Relaxed structures: HfZr3TiN5

The amount of C in HfZr3TiN5 was varied, by putting it in place of one N atom (site 1 of 5) in cells of 30 and 10 atoms. In each cell the atoms and the lattice relaxed.

C substituting for N (site 1 of 5) in HfZr3TiN5 (R3m), 6.67% C, relaxed in r2SCAN:
30
Lattice="0.0008 -5.5393 0.0006 4.7968 -2.7704 -0.0006 1.5961 0.9215 13.0278" pbc="T T T"
Zr 1.598 -4.595 1.264
Zr 4.815 -4.629 1.263
Zr 3.181 -1.857 1.267
N 4.802 -6.46 2.615
N 3.192 -3.691 2.613
N 1.598 -0.93 2.613
Zr 3.198 -5.54 3.929
Zr 1.597 -2.771 3.949
Zr 4.797 -2.771 3.929
N 1.598 -4.621 5.285
N 4.793 -4.616 5.285
N 3.2 -1.846 5.286
Zr 4.799 -6.463 6.637
Zr 3.198 -3.696 6.636
Zr 1.596 -0.922 6.636
N 3.197 -5.539 7.96
N 1.597 -2.771 7.958
N 4.797 -2.772 7.959
Ti 1.598 -4.618 9.114
Ti 4.795 -4.618 9.113
Ti 3.194 -1.849 9.079
N 4.795 -6.465 10.332
N 3.196 -3.694 10.333
N 1.597 -0.925 10.333
Hf 3.196 -5.564 11.621
Hf 1.616 -2.76 11.619
Hf 4.774 -2.76 11.62
N 1.597 -4.617 12.898
N 4.795 -4.619 12.898
C 3.195 -1.848 12.915

C substituting for N (site 1 of 5) in HfZr3TiN5 (R3m), 6.67% C, relaxed in LDA:
30
Lattice="0.0008 -5.4622 0.0007 4.73 -2.7318 -0.0007 1.5737 0.9086 12.8527" pbc="T T T"
Zr 4.739 -4.559 1.244
Zr 1.576 -4.541 1.245
Zr 3.145 -1.826 1.247
N 4.736 -6.37 2.575
N 3.147 -3.64 2.574
N 1.576 -0.917 2.574
Zr 3.153 -5.463 3.883
Zr 1.575 -2.732 3.895
Zr 4.73 -2.733 3.882
N 1.576 -4.556 5.219
N 4.726 -4.551 5.218
N 3.155 -1.82 5.219
Zr 4.732 -6.373 6.548
Zr 3.153 -3.644 6.548
Zr 1.574 -0.91 6.548
N 3.152 -5.462 7.86
N 1.575 -2.733 7.86
N 4.73 -2.733 7.86
Ti 1.575 -4.552 8.997
Ti 4.729 -4.554 8.996
Ti 3.15 -1.823 8.972
N 4.726 -6.376 10.178
N 3.151 -3.641 10.179
N 1.576 -0.913 10.179
Hf 3.152 -5.479 11.457
Hf 1.587 -2.726 11.456
Hf 4.714 -2.725 11.456
N 1.574 -4.554 12.73
N 4.728 -4.554 12.729
C 3.151 -1.823 12.744

C substituting for N (site 1 of 5) in HfZr3TiN5 (R3m), 20% C, relaxed in r2SCAN:
10
Lattice="1.6069 -2.7832 0 -1.6069 -2.7832 0 1.6069 -0.9277 -13.0388" pbc="T T T"
Zr 1.607 -2.783 -11.783
N 1.607 -4.639 -10.391
Zr 0 -3.711 -9.078
N 1.607 -2.783 -7.752
Zr 0 -1.855 -6.397
N 0 -3.711 -5.082
Ti 1.607 -2.783 -3.948
N 0 -1.855 -2.731
Hf 0 -3.711 -1.407
C 1.607 -2.783 -0.103

C substituting for N (site 1 of 5) in HfZr3TiN5 (R3m), 20% C, relaxed in LDA:
10
Lattice="1.5847 -2.7448 0 -1.5847 -2.7448 0 1.5847 -0.9149 -12.8578" pbc="T T T"
Zr 1.585 -2.745 -11.615
N 1.585 -4.575 -10.254
Zr 0 -3.66 -8.95
N 1.585 -2.745 -7.638
Zr 0 -1.83 -6.307
N 0 -3.66 -5.004
Ti 1.585 -2.745 -3.886
N 0 -1.83 -2.703
Hf 0 -3.66 -1.398
C 1.585 -2.745 -0.103
